Relaxed structures: CeRu2P2

In CeRu2P2, one P atom in 10 was replaced by O, S or Se. All runs used one cell of 25 atoms, in which the atoms and the lattice relaxed.

CeRu2P2 (I4/mmm), relaxed in r2SCAN (our DFT code):
{"group": "I4/mmm", "cell": {"a": 4.055, "c": 9.741}, "sites": [["Ce", "2a", 0, 0, 0], ["P", "4e", 0, 0, 0.3728], ["Ru", "4d", 0, 0.5, 0.25]]}

CeRu2P2 (I4/mmm), relaxed in BEEF-vdW (VASP):
{"group": "I4/mmm", "cell": {"a": 4.079, "c": 9.778}, "sites": [["Ce", "2a", 0, 0, 0], ["P", "4e", 0, 0, 0.3744], ["Ru", "4d", 0, 0.5, 0.25]]}

CeRu2P2 (I4/mmm), relaxed in r2SCAN+D3(BJ)-ATM (our DFT code):
{"group": "I4/mmm", "cell": {"a": 4.045, "c": 9.689}, "sites": [["Ce", "2a", 0, 0, 0], ["P", "4e", 0, 0, 0.3737], ["Ru", "4d", 0, 0.5, 0.25]]}

CeRu2P2 (I4/mmm), relaxed in HISS (our DFT code):
{"group": "I4/mmm", "cell": {"a": 4.018, "c": 9.591}, "sites": [["Ce", "2a", 0, 0, 0], ["P", "4e", 0, 0, 0.3731], ["Ru", "4d", 0, 0.5, 0.25]]}

CeRu2P2 (I4/mmm), relaxed in HSE06 (our DFT code):
{"group": "I4/mmm", "cell": {"a": 4.026, "c": 9.647}, "sites": [["Ce", "2a", 0, 0, 0], ["P", "4e", 0, 0, 0.3732], ["Ru", "4d", 0, 0.5, 0.25]]}

S substituting for P in CeRu2P2 (I4/mmm), 1 in 10, relaxed in r2SCAN (our DFT code):
{"group": "I4", "cell": {"a": 8.951, "c": 10.419}, "sites": [["Ce", "2a", 0, 0, 0.3989], ["Ce", "8c", 0.0972, 0.7057, 0.9003], ["P", "2a", 0, 0, 0.0505], ["P", "8c", 0.1028, 0.6937, 0.2643], ["P", "8c", 0.105, 0.6961, 0.5341], ["Ru", "4b", 0, 0.5, 0.1465], ["Ru", "8c", 0.0989, 0.2003, 0.6425], ["Ru", "8c", 0.1011, 0.2013, 0.1593], ["S", "2a", 0, 0, 0.7557]]}

S substituting for P in CeRu2P2 (I4/mmm), 1 in 10, relaxed in PBEsol (our DFT code):
{"group": "I4", "cell": {"a": 8.954, "c": 9.797}, "sites": [["Ce", "2a", 0, 0, 0.3989], ["Ce", "8c", 0.0983, 0.7052, 0.8997], ["P", "2a", 0, 0, 0.0439], ["P", "8c", 0.1011, 0.6961, 0.2756], ["P", "8c", 0.1012, 0.698, 0.5227], ["Ru", "4b", 0, 0.5, 0.1475], ["Ru", "8c", 0.1001, 0.1998, 0.6445], ["Ru", "8c", 0.1015, 0.2014, 0.1562], ["S", "2a", 0, 0, 0.7677]]}

S substituting for P in CeRu2P2 (I4/mmm), 1 in 10, relaxed in BEEF-vdW (VASP):
{"group": "I4", "cell": {"a": 9.019, "c": 10.371}, "sites": [["Ce", "2a", 0, 0, 0.3988], ["Ce", "8c", 0.0973, 0.7057, 0.9003], ["P", "2a", 0, 0, 0.0491], ["P", "8c", 0.1025, 0.694, 0.2672], ["P", "8c", 0.1043, 0.6964, 0.5311], ["Ru", "4b", 0, 0.5, 0.1467], ["Ru", "8c", 0.0992, 0.2004, 0.6425], ["Ru", "8c", 0.1012, 0.2015, 0.1589], ["S", "2a", 0, 0, 0.7583]]}

S substituting for P in CeRu2P2 (I4/mmm), 1 in 10, relaxed in r2SCAN+D3(BJ)-ATM (our DFT code):
{"group": "I4", "cell": {"a": 8.946, "c": 10.229}, "sites": [["Ce", "2a", 0, 0, 0.399], ["Ce", "8c", 0.097, 0.7074, 0.9002], ["P", "2a", 0, 0, 0.0508], ["P", "8c", 0.1029, 0.6933, 0.2676], ["P", "8c", 0.1049, 0.6958, 0.5307], ["Ru", "4b", 0, 0.5, 0.1464], ["Ru", "8c", 0.0993, 0.2005, 0.6414], ["Ru", "8c", 0.1013, 0.2016, 0.1603], ["S", "2a", 0, 0, 0.7568]]}

S substituting for P in CeRu2P2 (I4/mmm), 1 in 10, relaxed in HSE06 (our DFT code):
{"group": "I4", "cell": {"a": 8.976, "c": 9.733}, "sites": [["Ce", "2a", 0, 0, 0.3993], ["Ce", "8c", 0.0992, 0.703, 0.8995], ["P", "2a", 0, 0, 0.0448], ["P", "8c", 0.1, 0.699, 0.5239], ["P", "8c", 0.1007, 0.6971, 0.2741], ["Ru", "4b", 0, 0.5, 0.1472], ["Ru", "8c", 0.1001, 0.1994, 0.6462], ["Ru", "8c", 0.1011, 0.2009, 0.1539], ["S", "2a", 0, 0, 0.7709]]}

Se substituting for P in CeRu2P2 (I4/mmm), 1 in 10, relaxed in r2SCAN (our DFT code):
{"group": "I4", "cell": {"a": 8.989, "c": 10.407}, "sites": [["Ce", "2a", 0, 0, 0.3992], ["Ce", "8c", 0.0987, 0.7019, 0.902], ["P", "2a", 0, 0, 0.0544], ["P", "8c", 0.1049, 0.6926, 0.5333], ["P", "8c", 0.1052, 0.6939, 0.2635], ["Ru", "4b", 0, 0.5, 0.1499], ["Ru", "8c", 0.1, 0.2016, 0.1606], ["Ru", "8c", 0.1011, 0.2025, 0.6336], ["Se", "2a", 0, 0, 0.7739]]}

Se substituting for P in CeRu2P2 (I4/mmm), 1 in 10, relaxed in PBEsol (our DFT code):
{"group": "I4", "cell": {"a": 8.995, "c": 9.798}, "sites": [["Ce", "2a", 0, 0, 0.399], ["Ce", "8c", 0.0998, 0.7021, 0.9009], ["P", "2a", 0, 0, 0.0482], ["P", "8c", 0.1013, 0.6967, 0.5226], ["P", "8c", 0.1023, 0.6958, 0.2743], ["Ru", "4b", 0, 0.5, 0.1483], ["Ru", "8c", 0.1007, 0.2019, 0.1566], ["Ru", "8c", 0.1021, 0.2027, 0.6384], ["Se", "2a", 0, 0, 0.785]]}

Se substituting for P in CeRu2P2 (I4/mmm), 1 in 10, relaxed in BEEF-vdW (VASP):
{"group": "I4", "cell": {"a": 9.062, "c": 10.34}, "sites": [["Ce", "2a", 0, 0, 0.399], ["Ce", "8c", 0.0992, 0.7017, 0.9017], ["P", "2a", 0, 0, 0.0525], ["P", "8c", 0.1037, 0.6936, 0.5304], ["P", "8c", 0.1046, 0.6944, 0.2664], ["Ru", "4b", 0, 0.5, 0.1499], ["Ru", "8c", 0.1001, 0.2018, 0.1594], ["Ru", "8c", 0.1015, 0.2027, 0.6346], ["Se", "2a", 0, 0, 0.7791]]}

Se substituting for P in CeRu2P2 (I4/mmm), 1 in 10, relaxed in r2SCAN+D3(BJ)-ATM (our DFT code):
{"group": "I4", "cell": {"a": 9.038, "c": 9.9}, "sites": [["Ce", "2a", 0, 0, 0.3993], ["Ce", "8c", 0.0999, 0.7029, 0.901], ["P", "2a", 0, 0, 0.0527], ["P", "8c", 0.1019, 0.6958, 0.5248], ["P", "8c", 0.103, 0.6949, 0.2718], ["Ru", "4b", 0, 0.5, 0.1481], ["Ru", "8c", 0.1006, 0.2019, 0.1585], ["Ru", "8c", 0.1027, 0.2034, 0.6356], ["Se", "2a", 0, 0, 0.7846]]}

Se substituting for P in CeRu2P2 (I4/mmm), 1 in 10, relaxed in HISS (our DFT code):
{"group": "I4", "cell": {"a": 8.992, "c": 9.699}, "sites": [["Ce", "2a", 0, 0, 0.3993], ["Ce", "8c", 0.1003, 0.7014, 0.9009], ["P", "2a", 0, 0, 0.0498], ["P", "8c", 0.1011, 0.6975, 0.5238], ["P", "8c", 0.1012, 0.6959, 0.2729], ["Ru", "4b", 0, 0.5, 0.1473], ["Ru", "8c", 0.1008, 0.201, 0.1555], ["Ru", "8c", 0.102, 0.2026, 0.6399], ["Se", "2a", 0, 0, 0.7844]]}

Se substituting for P in CeRu2P2 (I4/mmm), 1 in 10, relaxed in HSE06 (our DFT code):
{"group": "I4", "cell": {"a": 9.011, "c": 9.755}, "sites": [["Ce", "2a", 0, 0, 0.3991], ["Ce", "8c", 0.1002, 0.7017, 0.901], ["P", "2a", 0, 0, 0.049], ["P", "8c", 0.101, 0.6971, 0.5239], ["P", "8c", 0.1017, 0.6962, 0.273], ["Ru", "4b", 0, 0.5, 0.1482], ["Ru", "8c", 0.1007, 0.2013, 0.1556], ["Ru", "8c", 0.1021, 0.2026, 0.6393], ["Se", "2a", 0, 0, 0.7841]]}
